Relaxed structures: PdAg2Se

Superlattices of PdAg2Se and PdAu2Se were built with (001) interfaces. Each has n planes of Ag and then n of Au, and n was varied. Each stands free: its atoms and lattice relaxed, so the two kinds of layer share one in-plane lattice. The two pure crystals are given unstrained, in the same structure.

PdAgAuSe (Amm2), 1 + 1 superlattice, relaxed in PBEsol (VASP):
{"group": "Amm2", "cell": {"a": 5.76, "b": 8.858, "c": 5.499}, "sites": [["Ag", "4e", 0.5, 0.2111, 0.2885], ["Au", "4d", 0, 0.2133, 0.712], ["Pd", "4c", 0.2485, 0, 0.9976], ["Se", "2a", 0, 0, 0.3579], ["Se", "2b", 0.5, 0, 0.6458]]}

PdAgAuSe (C2/m), 2 + 2 superlattice, unstable to distortion according to a learned potential, relaxed in PBEsol (VASP):
{"group": "C2/m", "cell": {"a": 5.533, "b": 8.795, "c": 11.564, "beta": 90.3}, "sites": [["Ag", "8j", 0.2039, 0.2898, 0.3744], ["Au", "8j", 0.2208, 0.2882, 0.8738], ["Pd", "2a", 0, 0, 0], ["Pd", "2c", 0, 0, 0.5], ["Pd", "4i", 0.0046, 0, 0.7491], ["Se", "4i", 0.142, 0.5, 0.1251], ["Se", "4i", 0.1527, 0.5, 0.6235]]}

PdAu2Se (Cmcm), unstable to distortion according to a learned potential, relaxed in PBEsol (VASP):
{"group": "Cmcm", "cell": {"a": 9.031, "b": 5.354, "c": 5.81}, "sites": [["Au", "8g", 0.2128, 0.2733, 0.25], ["Pd", "4a", 0, 0, 0], ["Se", "4c", 0, 0.3672, 0.75]]}
